Relaxed structures: MgAgSb

Biaxial strain was applied to MgAgSb in the (001) plane. Positive strain is tensile. The atoms and the rest of the lattice relaxed, so that the only stress is the imposed one.

MgAgSb (F-43m), -1.2% biaxial strain in the (001) plane, relaxed in PBEsol (VASP):
{"group": "I-4m2", "cell": {"a": 4.521, "c": 6.582}, "sites": [["Ag", "2d", 0, 0.5, 0.75], ["Mg", "2b", 0, 0, 0.5], ["Sb", "2a", 0, 0, 0]]}

MgAgSb (F-43m), +1.2% biaxial strain in the (001) plane, relaxed in PBEsol (VASP):
{"group": "I-4m2", "cell": {"a": 4.631, "c": 6.367}, "sites": [["Ag", "2d", 0, 0.5, 0.75], ["Mg", "2b", 0, 0, 0.5], ["Sb", "2a", 0, 0, 0]]}

MgAgSb (F-43m), +2.4% biaxial strain in the (001) plane, relaxed in PBEsol (VASP):
{"group": "I-4m2", "cell": {"a": 4.686, "c": 6.263}, "sites": [["Ag", "2c", 0, 0.5, 0.25], ["Mg", "2b", 0, 0, 0.5], ["Sb", "2a", 0, 0, 0]]}

MgAgSb (F-43m), +2.4% biaxial strain in the (001) plane, relaxed in r2SCAN (VASP):
{"group": "I-4m2", "cell": {"a": 4.712, "c": 6.287}, "sites": [["Ag", "2d", 0, 0.5, 0.75], ["Mg", "2b", 0, 0, 0.5], ["Sb", "2a", 0, 0, 0]]}

MgAgSb (F-43m), +2.4% biaxial strain in the (001) plane, other dimensions held, relaxed in PBEsol (VASP):
{"group": "I-4m2", "cell": {"a": 4.686, "c": 6.471}, "sites": [["Ag", "2c", 0, 0.5, 0.25], ["Mg", "2b", 0, 0, 0.5], ["Sb", "2a", 0, 0, 0]]}
